Monoclinic In2GeF6 from first principles

In2GeF6 was derived from In2TiF6 (C2/m) by replacing Ti by Ge.

The geometry is from PBEsol (GPAW, 600 eV cutoff) under symmetry constraints. Single-point runs followed with the hybrid HSE06 (VASP). Values from the machine-learned potential PET-OMat-S follow a separate relaxation.

Computing times, on virtual CPUs of a shared Intel Xeon server
Method | k-points | One run
PBEsol (GPAW) | 6×6×5 | 3 min on 2 CPUs
HSE06 (VASP) | 3×3×3 | not given
PET-OMat-S | n/a | under 1 s on 1 CPU
One run is the wall time to compute the 9-atom cell from scratch, at fixed geometry with those k-points, plus any analysis of its bands, orbitals and charges, which differs between methods.

Optical values are for the mean permittivity over polarisations, from direct transitions, broadened by 0.1 eV or more, and lack excitons, local fields and phonons. They have a k-mesh of their own (8×8×8), which can leave them a few per cent off. For HSE06 they come from the transitions of PBEsol, all moved by the difference between the direct gaps, which can jump by a few tenths of an eV where that gap changes its k-point or its bands. The onset of absorption is not the band gap. In tests on known crystals, it was typically 23% too low in PBEsol and 8% too low in r2SCAN, but 9% too high with the hybrid HSE06. In tests on transparent crystals, the index at 589 nm was typically 11% too high in PBEsol and 6% too high in r2SCAN, and 3 or 4% off with the hybrid HSE06. In tests on known crystals, the index and extinction at 193 nm were typically 0.1 off, and at times 0.6. A method whose gap is too narrow can find absorption in a crystal that is really transparent at that wavelength.

The crystal is monoclinic, C2/m (No. 12), with a = 6.502 Å, b = 7.397 Å, c = 6.643 Å, β = 109.4°. Its sites are F 4i (0.291, 0, 0.023), 8j (0.051, 0.171, 0.207); Ge 2a (0, 0, 0); In 4i (0.654, 0, 0.328). In has 4 F at 2.47 to 2.58 Å; Ge has 6 F at 1.82 to 1.85 Å.

Band gap (eV): PBEsol gives 2.30, HSE06 gives 3.14
Formation energy (eV/atom): PBEsol gives −2.131
Volume per atom (Å³): PBEsol gives 16.74, PET-OMat-S gives 18.52
Onset of strong absorption (10 per μm), in eV: PBEsol gives 2.84, HSE06 gives 3.66
Reflectance at 589 nm (%): PBEsol gives 13.9, HSE06 gives 10.6
Refractive index at 589 nm: PBEsol gives 2.19, HSE06 gives 1.97
Extinction coefficient at 193 nm: PBEsol gives 0.77, HSE06 gives 0.77
Bulk modulus (GPa): PET-OMat-S gives 16
Harmonic-mean electron mass (m_e): PBEsol gives 0.509
Harmonic-mean hole mass (m_e): PBEsol gives 1.02

In PBEsol the gap is indirect; the valence edge is mainly In s and F p; the conduction edge is mainly In p, Ge s and F p.

At 0 K, PET-OMat-S finds no imaginary vibration in a supercell of 72 atoms.